Monoclinic SnGeS4 from first principles

SnGeS4 was built from SnGeSe4 (P2/m; itself made from SnSe2 by substitution) by replacing Se by S.

PBE+D3(BJ): plane-wave DFT (GPAW), gave the structure
HSE06: hybrid DFT (VASP), at the PBE+D3(BJ) geometry
r2SCAN+D3(BJ): meta-GGA DFT (VASP), at the PBE+D3(BJ) geometry
optB88-vdW: plane-wave DFT (VASP), relaxed for itself

Computing times, on virtual CPUs of a shared server
Method | k-points | One run
PBE+D3(BJ) (GPAW) | 6×10×6 | 2.4 min on 2 CPUs
optB88-vdW (VASP) | 6×10×6 | not given
r2SCAN+D3(BJ) (VASP) | 6×10×6 | not given
HSE06 (VASP) | 4×6×3 | not given
One run is the wall time to compute the 6-atom cell from scratch, at fixed geometry with those k-points, plus any analysis of its bands, orbitals and charges, which differs between methods.

The HSE06 k-mesh misses a band edge, which was reached by a step of 0.48 eV along the PBE+D3(BJ) bands. The formation energy's elemental references include the S8 molecule. In PBE+D3(BJ), the conduction edge lies off the points of symmetry and was only roughly located, which at times puts the electron mass 10% or more off.

data_SnGeS4
_symmetry_space_group_name_H-M 'P2/m'
_symmetry_Int_Tables_number 10
_cell_length_a 5.763
_cell_length_b 3.537
_cell_length_c 6.148
_cell_angle_alpha 90
_cell_angle_beta 90.15
_cell_angle_gamma 90
loop_
_atom_site_label
_atom_site_fract_x
_atom_site_fract_y
_atom_site_fract_z
Ge1 0 0.5 0
S1 0.7551 0 0.1528
S2 0.2536 0.5 0.3184
Sn1 0 0 0.5

Sn has 6 S at 2.55 to 2.56 Å; Ge has 6 S at 2.44 to 2.45 Å.

Property | PBE+D3(BJ) | HSE06 | r2SCAN+D3(BJ) | optB88-vdW
Band gap (eV) | 0.82 | 1.63 | 1.09 | 0.71
Formation energy (eV/atom) | −0.444 | n/a | n/a | −0.433
Volume per atom (Å³) | 20.88 | n/a | n/a | 21.83
Harmonic-mean electron mass (m_e) | 0.501 | n/a | 0.504 | 0.501

In PBE+D3(BJ) the gap is indirect; the valence edge is mainly S p; the conduction edge is mainly S p and Ge s.